Relaxed structures: KNiIrCl6

One point defect at a time was put into KNiIrCl6: Cl vacancy; Cu interstitial. The perfect cell has 27 atoms. Its lattice was held, and the atoms relaxed.

KNiIrCl6 (P312), spin-polarized, relaxed in PBEsol (VASP):
{"group": "P312", "cell": {"a": 6.102, "c": 7.013}, "sites": [["Cl", "6l", 0.3631, 0.0041, 0.3141], ["Ir", "1f", "2/3", "1/3", 0.5], ["K", "1a", 0, 0, 0], ["Ni", "1d", "1/3", "2/3", 0.5]]}

A neutral Cl vacancy in KNiIrCl6 (P312), 27-atom cell, spin-polarized, relaxed in PBEsol (VASP):
26
Lattice="6.1017 0 7.0126 -3.0509 5.2843 7.0126 -3.0509 -5.2843 7.0126" pbc="T T T"
Cl -1.905 -3.438 4.759
Cl -1.956 3.385 4.792
Cl 3.837 -0.007 4.871
K -0.076 0.016 7.086
Cl -1.12 -2.1 9.146
Cl -3.805 0.041 9.143
Cl 2.162 0.022 9.244
Cl -1.105 2.123 9.161
Cl 1.886 -3.472 9.256
Cl 1.94 3.414 9.291
Ni -3.042 -1.759 10.486
Ni 3.034 -1.794 10.503
Ir -3.025 1.808 10.459
Ir 3.043 1.761 10.532
Ir -0.024 -3.561 10.59
Ni 0.042 3.542 10.665
Cl -2.111 0.06 11.722
Cl -1.98 -3.408 11.822
Cl 3.935 0.009 11.786
Cl -2.018 3.468 11.755
Cl 1.137 -1.943 11.858
Cl 1.153 1.844 11.891
K -6.039 0.006 14.048
K 0.017 -0.045 14.05
Cl 1.89 -3.365 16.194
Cl 1.926 3.373 16.18

A neutral Cu interstitial in KNiIrCl6 (P312), 27-atom cell, spin-polarized, relaxed in PBEsol (VASP):
28
Lattice="6.1017 0 7.0126 -3.0509 5.2843 7.0126 -3.0509 -5.2843 7.0126" pbc="T T T"
Cl -1.917 -3.367 4.946
Cl -2.085 3.328 4.946
Cl 3.773 0.126 4.952
K -0.065 0.032 6.804
K 6.02 0.027 7.071
Cl -1.047 -1.88 9.163
Cl 2.03 0.136 9.204
Cl -1.241 1.836 9.159
Cl 1.911 -3.394 9.317
Cl -4.03 0.022 9.299
Cl 1.892 3.459 9.318
Cu -0.114 0.031 10.071
Ir -0.066 -3.487 10.549
Ir -3.128 1.779 10.54
Ni 2.997 -1.781 10.584
Ni -3.189 -1.735 10.56
Ir 2.954 1.798 10.562
Ni -0.05 3.603 10.573
Cl -2.028 -3.317 11.79
Cl 0.945 -1.817 11.83
Cl 3.785 0.018 11.814
Cl -2.158 0.062 11.793
Cl 0.999 1.848 11.836
Cl -2.007 3.391 11.789
K -0.084 0.026 14.14
Cl 1.812 -3.336 16.249
Cl -3.932 0.063 16.238
Cl 1.87 3.359 16.249
